Relaxed structures: BaLaNiBiO6

In BaLaNiBiO6, every Bi atom was replaced by P, As or Sb. Each began in the structure of BaLaNiBiO6, and the atoms and the lattice relaxed within its symmetry.

BaLaNiSbO6 (Cm), held on the lattice of BaLaNiBiO6, spin-polarized, relaxed in PBEsol (VASP):
{"group": "Cm", "cell": {"a": 9.842, "b": 5.72, "c": 5.806, "beta": 124.33}, "sites": [["Ba", "2a", 0.0014, 0, 0.001], ["La", "2a", 0.4947, 0, 0.4726], ["Ni", "2a", 0.2507, 0.5, 0.245], ["O", "2a", 0.0043, 0, 0.5562], ["O", "2a", 0.4915, 0, 0.894], ["O", "4b", 0.2102, 0.2611, 0.4794], ["O", "4b", 0.2918, 0.2303, 0.0486], ["Sb", "2a", 0.249, 0, 0.7457]]}
